Relaxed structures: In3GaP3Sb

In In3GaP3Sb, every Sb atom was replaced by As or Bi. Each began in the structure of In3GaP3Sb, and the atoms and the lattice relaxed within its symmetry.

In3GaP3Sb (Pmm2), relaxed in r2SCAN:
{"group": "Pmm2", "cell": {"a": 4.197, "b": 8.452, "c": 5.929}, "sites": [["Ga", "1a", 0, 0, 0.0066], ["In", "1b", 0, 0.5, 0.9628], ["In", "2h", 0.5, 0.2222, 0.5117], ["P", "1c", 0.5, 0, 0.2209], ["P", "2g", 0, 0.2263, 0.7616], ["Sb", "1d", 0.5, 0.5, 0.263]]}

In3GaP3As (Pmm2), relaxed in r2SCAN:
{"group": "Pmm2", "cell": {"a": 4.12, "b": 8.272, "c": 5.844}, "sites": [["As", "1d", 0.5, 0.5, 0.2614], ["Ga", "1a", 0, 0, 0.9999], ["In", "1b", 0, 0.5, 0.9894], ["In", "2h", 0.5, 0.2345, 0.5034], ["P", "1c", 0.5, 0, 0.2202], ["P", "2g", 0, 0.2334, 0.7611]]}

In3GaP3Bi (Pmm2), relaxed in r2SCAN:
{"group": "Pmm2", "cell": {"a": 4.217, "b": 8.523, "c": 5.976}, "sites": [["Bi", "1d", 0.5, 0.5, 0.2651], ["Ga", "1a", 0, 0, 0.0083], ["In", "1b", 0, 0.5, 0.9528], ["In", "2h", 0.5, 0.2169, 0.5148], ["P", "1c", 0.5, 0, 0.2204], ["P", "2g", 0, 0.2237, 0.7619]]}

In3GaP3As (Pmm2), held on the lattice of In3GaP3Sb, relaxed in r2SCAN:
{"group": "Pmm2", "cell": {"a": 4.199, "b": 8.457, "c": 5.922}, "sites": [["As", "1d", 0.5, 0.5, 0.2613], ["Ga", "1a", 0, 0, 0.9983], ["In", "1b", 0, 0.5, 0.9908], ["In", "2h", 0.5, 0.2348, 0.5032], ["P", "1c", 0.5, 0, 0.2215], ["P", "2g", 0, 0.2338, 0.7609]]}
